Relaxed structures: TiN

In TiN, one N atom in 16 was replaced by C, O or S. All runs used one cell of 32 atoms, in which the atoms and the lattice relaxed.

C substituting for N in TiN (Fm-3m), 1 in 16, relaxed in PBE (VASP):
{"group": "Im-3m", "cell": {"a": 8.508}, "sites": [["C", "2a", 0, 0, 0], ["N", "6b", 0, 0, 0.5], ["N", "24h", 0, 0.2505, 0.2505], ["Ti", "8c", 0.25, 0.25, 0.25], ["Ti", "12d", 0, 0.25, 0.5], ["Ti", "12e", 0, 0, 0.2479]]}

O substituting for N in TiN (Fm-3m), 1 in 16, relaxed in PBE (VASP):
{"group": "Im-3m", "cell": {"a": 8.51}, "sites": [["N", "6b", 0, 0, 0.5], ["N", "24h", 0, 0.2487, 0.2487], ["O", "2a", 0, 0, 0], ["Ti", "8c", 0.25, 0.25, 0.25], ["Ti", "12d", 0, 0.25, 0.5], ["Ti", "12e", 0, 0, 0.2621]]}

S substituting for N in TiN (Fm-3m), 1 in 16, relaxed in PBE (VASP):
{"group": "Im-3m", "cell": {"a": 8.605}, "sites": [["N", "6b", 0, 0, 0.5], ["N", "24h", 0, 0.2504, 0.2504], ["S", "2a", 0, 0, 0], ["Ti", "8c", 0.25, 0.25, 0.25], ["Ti", "12d", 0, 0.25, 0.5], ["Ti", "12e", 0, 0, 0.2722]]}
